Crystal record: SbAs4P3 (R3m)

SbAs4P3 was modelled from As (R-3m) by replacing 50% of the As by P in an ordered pattern, then replacing 25% of the P by Sb in an ordered pattern.

GPAW relaxed the cell in PBEsol, with GPAW's PBE PAW data sets, plane waves to 550 eV, Gaussian smearing of 0.1 eV.

Computing times, on virtual CPUs of a shared server
Method | k-points | One run
PBEsol (GPAW) | 7×7×7 | 1.9 min on 2 CPUs
SCAN (VASP) | 7×7×7 | not given
One run is the wall time to compute the 8-atom cell from scratch, at fixed geometry with those k-points, plus any analysis of its bands, orbitals and charges, which differs between methods.

The density of states is a broadened average over interpolated bands, and can be 20% or more from the value at the Fermi level itself. The formation energy's elemental references include orthorhombic P.

Method | Formation energy (eV/atom) | Volume per atom (Å³) | Density of states within 0.4 eV of E_F (states/eV per atom)
PBEsol | 0.086 | 20.70 | 0.19

It has no band gap in PBEsol. The machine-learned potential MACE-MPA-0 has no result, as it relaxes the crystal to another structure.

In PBEsol it is unstable against its elements.

data_SbAs4P3
_symmetry_space_group_name_H-M 'R3m'
_symmetry_Int_Tables_number 160
_cell_length_a 7.499
_cell_length_b 7.499
_cell_length_c 10.201
_cell_angle_alpha 90
_cell_angle_beta 90
_cell_angle_gamma 120
loop_
_atom_site_label
_atom_site_fract_x
_atom_site_fract_y
_atom_site_fract_z
Sb1 0 0 0.7589
P1 0.1675 0.335 0.1093
As1 0 0 0.2306
As2 0.0166 0.5083 0.2275